Relaxed structures: Nb4C3N

The N and C atoms of Nb4C3N were arranged in different patterns on the sites that they share. All patterns used one cell of 16 atoms with 8 of these sites, and the atoms and the lattice relaxed.

Nb4C3N (P-6m2), relaxed in PBE (VASP):
{"group": "P-6m2", "cell": {"a": 6.065, "c": 2.868}, "sites": [["C", "3j", 0.1677, 0.3355, 0], ["N", "1e", "2/3", "1/3", 0], ["Nb", "1b", 0, 0, 0.5], ["Nb", "3k", 0.0023, 0.5011, 0.5]]}

Nb4C3N (Pmm2), relaxed in r2SCAN (VASP):
{"group": "Pmm2", "cell": {"a": 3.032, "b": 5.718, "c": 5.25}, "sites": [["C", "1a", 0, 0, 0.1613], ["C", "1b", 0, 0.5, 0.1665], ["C", "1c", 0.5, 0, 0.6673], ["N", "1d", 0.5, 0.5, 0.6634], ["Nb", "2g", 0, 0.2482, 0.8323], ["Nb", "2h", 0.5, 0.2493, 0.3302]]}

Nb4C3N (Pmm2), relaxed in PBE (VASP):
{"group": "Pmm2", "cell": {"a": 3.034, "b": 5.735, "c": 5.252}, "sites": [["C", "1a", 0, 0, 0.1616], ["C", "1b", 0, 0.5, 0.166], ["C", "1c", 0.5, 0, 0.6673], ["N", "1d", 0.5, 0.5, 0.6636], ["Nb", "2g", 0, 0.2485, 0.8321], ["Nb", "2h", 0.5, 0.2493, 0.3305]]}
